Relaxed structures: Sr2Au

Films of Sr2Au with (001) faces were cut to different thicknesses. Each has the bulk's composition, and bare surfaces. The in-plane lattice was held at the bulk's, and all atoms relaxed.

Sr2Au (Pnnm), relaxed in r2SCAN+SOC:
{"group": "Pnnm", "cell": {"a": 7.258, "b": 7.539, "c": 4.537}, "sites": [["Au", "2a", 0, 0, 0], ["Sr", "4g", 0.2326, 0.8262, 0.5]]}

The (001) surface of Sr2Au (Pnnm), 4.5 Å film, relaxed in r2SCAN:
6
Lattice="7.2496 0 0 0 7.5886 0 0 0 15.2429" pbc="T T F"
Sr 5.459 1.356 6.571
Sr 1.79 6.232 6.571
Au 3.625 3.794 6.661
Au 0 0 8.582
Sr 1.835 2.438 8.672
Sr 5.415 5.151 8.672

The (001) surface of Sr2Au (Pnnm), 4.5 Å film, relaxed in PBEsol:
6
Lattice="7.142 0 0 0 7.485 0 0 0 15.2429" pbc="T T F"
Sr 5.362 1.295 6.611
Au 3.571 3.742 6.62
Sr 1.78 6.19 6.611
Au 0 0 8.623
Sr 1.791 2.447 8.632
Sr 5.351 5.038 8.632

The (001) surface of Sr2Au (Pnnm), 4.5 Å film, relaxed in r2SCAN+SOC:
6
Lattice="7.2589 0 0 0 7.5365 0 0 0 15.2429" pbc="T T F"
Sr 5.482 1.37 6.553
Sr 1.777 6.166 6.553
Au 3.629 3.768 6.693
Au 0 0 8.55
Sr 1.853 2.398 8.69
Sr 5.406 5.139 8.69

The (001) surface of Sr2Au (Pnnm), 6.7 Å film, relaxed in r2SCAN:
9
Lattice="7.2496 0 0 0 7.5886 0 0 0 17.4857" pbc="T T F"
Au 3.625 3.794 6.51
Sr 5.515 1.347 6.615
Sr 1.735 6.242 6.615
Au 0 0 8.743
Sr 1.958 2.442 8.743
Sr 5.291 5.147 8.743
Sr 5.515 1.347 10.871
Sr 1.735 6.242 10.871
Au 3.625 3.794 10.976

The (001) surface of Sr2Au (Pnnm), 6.7 Å film, relaxed in PBEsol:
9
Lattice="7.142 0 0 0 7.485 0 0 0 17.4857" pbc="T T F"
Au 3.571 3.742 6.523
Sr 5.42 1.32 6.647
Sr 1.722 6.165 6.647
Au 0 0 8.743
Sr 1.925 2.433 8.743
Sr 5.217 5.052 8.743
Sr 5.42 1.32 10.839
Sr 1.722 6.165 10.839
Au 3.571 3.742 10.963

The (001) surface of Sr2Au (Pnnm), 6.7 Å film, relaxed in r2SCAN+SOC:
9
Lattice="7.2589 0 0 0 7.5365 0 0 0 17.4857" pbc="T T F"
Au 3.629 3.768 6.521
Sr 5.537 1.356 6.613
Sr 1.722 6.181 6.613
Au 0 0 8.743
Sr 1.973 2.41 8.743
Sr 5.286 5.127 8.743
Sr 5.537 1.356 10.873
Sr 1.722 6.181 10.873
Au 3.629 3.768 10.965

The (001) surface of Sr2Au (Pnnm), 9.0 Å film, relaxed in r2SCAN:
12
Lattice="7.2496 0 0 0 7.5886 0 0 0 19.7286" pbc="T T F"
Au 3.625 3.794 6.505
Sr 5.517 1.357 6.593
Sr 1.732 6.231 6.593
Au 0 0 8.704
Sr 1.938 2.457 8.739
Sr 5.312 5.131 8.739
Sr 5.563 1.337 10.989
Au 3.625 3.794 11.024
Sr 1.687 6.251 10.989
Sr 1.892 2.437 13.135
Sr 5.357 5.151 13.135
Au 0 0 13.224

The (001) surface of Sr2Au (Pnnm), 9.0 Å film, relaxed in PBEsol:
12
Lattice="7.142 0 0 0 7.485 0 0 0 19.7286" pbc="T T F"
Au 3.571 3.742 6.531
Sr 5.402 1.308 6.651
Sr 1.74 6.177 6.651
Au 0 0 8.732
Sr 1.89 2.451 8.745
Sr 5.252 5.034 8.745
Sr 5.461 1.292 10.984
Au 3.571 3.742 10.997
Sr 1.681 6.193 10.984
Sr 1.831 2.435 13.078
Sr 5.311 5.05 13.078
Au 0 0 13.197

The (001) surface of Sr2Au (Pnnm), 9.0 Å film, relaxed in r2SCAN+SOC:
12
Lattice="7.2589 0 0 0 7.5365 0 0 0 19.7286" pbc="T T F"
Au 3.629 3.768 6.523
Sr 5.544 1.367 6.582
Sr 1.715 6.169 6.582
Au 0 0 8.689
Sr 1.963 2.422 8.748
Sr 5.296 5.115 8.748
Sr 5.593 1.346 10.981
Au 3.629 3.768 11.04
Sr 1.666 6.19 10.981
Sr 1.914 2.401 13.146
Sr 5.345 5.136 13.146
Au 0 0 13.206

The (001) surface of Sr2Au (Pnnm), 11.2 Å film, relaxed in r2SCAN:
15
Lattice="7.2496 0 0 0 7.5886 0 0 0 21.9714" pbc="T T F"
Au 3.625 3.794 6.479
Sr 5.506 1.356 6.585
Sr 1.743 6.232 6.585
Au 0 0 8.683
Sr 1.94 2.462 8.706
Sr 5.309 5.127 8.706
Sr 5.566 1.316 10.986
Au 3.625 3.794 10.986
Sr 1.684 6.272 10.986
Au 0 0 13.288
Sr 1.94 2.462 13.265
Sr 5.309 5.127 13.265
Sr 5.506 1.356 15.386
Sr 1.743 6.232 15.386
Au 3.625 3.794 15.492

The (001) surface of Sr2Au (Pnnm), 11.2 Å film, relaxed in PBEsol:
15
Lattice="7.142 0 0 0 7.485 0 0 0 21.9714" pbc="T T F"
Au 3.571 3.742 6.533
Sr 5.396 1.312 6.66
Sr 1.746 6.173 6.66
Au 0 0 8.729
Sr 1.889 2.458 8.738
Sr 5.253 5.027 8.738
Sr 5.452 1.278 10.986
Au 3.571 3.742 10.986
Sr 1.69 6.207 10.986
Au 0 0 13.243
Sr 1.889 2.458 13.234
Sr 5.253 5.027 13.234
Sr 5.396 1.312 15.311
Sr 1.746 6.173 15.311
Au 3.571 3.742 15.438

The (001) surface of Sr2Au (Pnnm), 11.2 Å film, relaxed in r2SCAN+SOC:
15
Lattice="7.2589 0 0 0 7.5365 0 0 0 21.9714" pbc="T T F"
Au 3.629 3.768 6.494
Sr 5.53 1.362 6.572
Sr 1.729 6.174 6.572
Au 0 0 8.671
Sr 1.96 2.428 8.71
Sr 5.299 5.108 8.71
Sr 5.597 1.321 10.986
Au 3.629 3.768 10.986
Sr 1.662 6.215 10.986
Au 0 0 13.3
Sr 1.96 2.428 13.261
Sr 5.299 5.108 13.261
Sr 5.53 1.362 15.399
Sr 1.729 6.174 15.399
Au 3.629 3.768 15.478
